Relaxed structures: Cd2TeS

In Cd2TeS, every Cd atom was replaced by Mg, Zn, Hg or Pb. Each began in the structure of Cd2TeS, and the atoms and the lattice relaxed within its symmetry.

Cd2TeS (P-4m2), relaxed in PBEsol (GPAW):
{"group": "P-4m2", "cell": {"a": 4.353, "c": 6.116}, "sites": [["Cd", "2g", 0, 0.5, 0.2795], ["S", "1d", 0, 0, 0.5], ["Te", "1b", 0.5, 0.5, 0]]}

Pb2TeS (P-4m2), unstable to distortion according to a learned potential, relaxed in PBEsol (GPAW):
{"group": "P-4m2", "cell": {"a": 4.922, "c": 6.582}, "sites": [["Pb", "2g", 0, 0.5, 0.2895], ["S", "1d", 0, 0, 0.5], ["Te", "1b", 0.5, 0.5, 0]]}

Hg2TeS (P-4m2), held on the lattice of Cd2TeS, relaxed in PBEsol (GPAW):
{"group": "P-4m2", "cell": {"a": 4.353, "c": 6.116}, "sites": [["Hg", "2g", 0, 0.5, 0.2775], ["S", "1d", 0, 0, 0.5], ["Te", "1b", 0.5, 0.5, 0]]}
